Lu2Co3Ga9 (Cmcm)

The starting structure is Materials Project mp-1194094.

VASP relaxed the atoms and the lattice in PBE, with PBE PAW potentials (Co, Ga_d, Lu_3), a 520 eV cutoff, Gaussian smearing of 0.1 eV and 4×4×3 k-points along the computed cell's own vectors. The spins are collinear and spin–orbit coupling is left out, so no moment has an orbital part. An atom's moment is the part within a sphere round it, so the atoms' moments needn't add up to the cell's.

Computing times, on virtual CPUs of a shared Intel Xeon server
Method | k-points | Work | Runs | Total CPU time
PBE (VASP) | 4×4×3 | 1 cell of 28 atoms, relaxed | 4 | 13 h
A total includes any relaxation, mostly from another method's geometry, and further runs for band edges, spin states, other properties or references, whose cells and meshes can differ.

The PBE formation energy is against the pure elements, each relaxed by the same method, and has no fitted corrections. In a test on known compounds, such values lay typically 0.05 eV per atom from measured enthalpies, and over 0.18 in one case of ten. It doesn't show whether the crystal is stable against other compounds.

Property | Method and value
Net spin moment of the 28-atom cell | PBE gives 0.00 μB
Formation energy | PBE gives −0.455 eV/atom
Volume | PBE gives 15.52 Å³ per atom

In PBE the state given has no atom with a moment of 0.1 μB or more, and no gap or one of under 0.1 eV. Its spins started with sizes of 2.5 μB on Co. The crystal was first relaxed from a start with parallel spins, and two other patterns of signs were then tried at that geometry. Both ended with much the same moments as the first. An order that wasn't tried may lie lower. The relaxation kept the symmetry of the atoms and their starting spins. Any distortions of under 0.02 Å were then averaged out.

The crystal is orthorhombic (Cmcm). Its 28-atom cell in JSON:
{"lattice_angstrom": [[6.3354, -3.6714, 0.0], [6.3354, 3.6714, 0.0], [0.0, 0.0, 9.3434]], "species": ["Co", "Co", "Co", "Co", "Co", "Co", "Ga", "Ga", "Ga", "Ga", "Ga", "Ga", "Ga", "Ga", "Ga", "Ga", "Ga", "Ga", "Ga", "Ga", "Ga", "Ga", "Ga", "Ga", "Lu", "Lu", "Lu", "Lu"], "fractional": [[0.0, 0.0, 0.0], [0.0, 0.0, 0.5], [0.3289, 0.3289, 0.0], [0.3289, 0.3289, 0.5], [0.6711, 0.6711, 0.0], [0.6711, 0.6711, 0.5], [0.0012, 0.3342, 0.9269], [0.3342, 0.0012, 0.0731], [0.0012, 0.3342, 0.5731], [0.3342, 0.0012, 0.4269], [0.9988, 0.6659, 0.0731], [0.6659, 0.9988, 0.9269], [0.9988, 0.6659, 0.4269], [0.6659, 0.9988, 0.5731], [0.3327, 0.6673, 0.9399], [0.6673, 0.3327, 0.0601], [0.3327, 0.6673, 0.5601], [0.6673, 0.3327, 0.4399], [0.881, 0.119, 0.75], [0.119, 0.881, 0.25], [0.3365, 0.4475, 0.25], [0.4475, 0.3365, 0.75], [0.6635, 0.5525, 0.75], [0.5525, 0.6635, 0.25], [0.9974, 0.3314, 0.25], [0.3314, 0.9974, 0.75], [0.0026, 0.6686, 0.75], [0.6686, 0.0026, 0.25]]}

Spin moments in μB, in the same order of atoms:
PBE: 0.00 0.00 0.00 0.00 0.00 0.00 0.00 0.00 0.00 0.00 0.00 0.00 0.00 0.00 0.00 0.00 0.00 0.00 0.00 0.00 0.00 0.00 0.00 0.00 0.00 0.00 0.00 0.00